Cd2ZnWO6 (P21/c)

The starting structure is a calculated one from the Alexandria database (agm004948489).

Our DFT code relaxed the cell in HSE06, with our DFT code's soft PAW datasets, plane waves to 420 eV, Gaussian smearing of 0.02 eV. A copy was also relaxed with r2SCAN (our DFT code) and the machine-learned potential PET-MAD-S 1.6+D3(BJ).

Computing times, on virtual CPUs of a shared AMD EPYC server
Method | k-points | One run
HSE06 (our DFT code) | 5×4×3 | 78 s on 4 CPUs
HSE06 (VASP) | 3×3×2 | not given
r2SCAN (our DFT code) | 5×4×3 | 78 s on 1 CPU
r2SCAN (our DFT code, second run) | 5×4×3 | 65 s on 1 CPU
HSE12 (VASP) | 3×2×2 | not given
PET-MAD-S 1.6+D3(BJ) | n/a | under 1 s on 1 CPU
One run is the wall time to compute the 20-atom cell from scratch, at fixed geometry with those k-points, plus any analysis of its bands, orbitals and charges, which differs between methods. Semilocal runs correct the energies, forces and stresses of HSE06 (VASP) for a coarse k-mesh, and a single run's time leaves them out.

Spin-orbit coupling is left out of the properties listed below, though the crystal holds W.

Monoclinic, P21/c (No. 14), with a = 5.364 Å, b = 5.497 Å, c = 9.457 Å, β = 124.4°
O 4e (0.161, 0.957, 0.265), 4e (0.259, 0.312, 0.049), 4e (0.380, 0.788, 0.060)
Zn 2a (0, 0, 0)
Cd 4e (0.740, 0.045, 0.250)
W 2d (1/2, 0, 1/2)

Property | Method and value
Band gap (eV) | HSE06 gives 4.02, r2SCAN gives 2.85
Formation energy (eV/atom) | HSE06 gives −1.580, r2SCAN gives −1.774
Volume per atom (Å³) | HSE06 gives 11.50, r2SCAN gives 11.46, PET-MAD-S 1.6+D3(BJ) gives 11.32
Bulk modulus (GPa) | PET-MAD-S 1.6+D3(BJ) gives 174
Harmonic-mean electron mass (m_e) | r2SCAN gives 0.787
Harmonic-mean hole mass (m_e) | r2SCAN gives 0.73

In HSE06 the gap is nearly direct; the valence edge is mainly O p. HLE16 in the program VASP disagrees on the harmonic-mean hole mass, giving 6.56 m_e. Local-orbital PBEsol in the program CP2K disagrees on the harmonic-mean electron mass, giving 0.321 m_e.

At 0 K, PBEsol in our DFT code finds no imaginary vibration at the zone centre.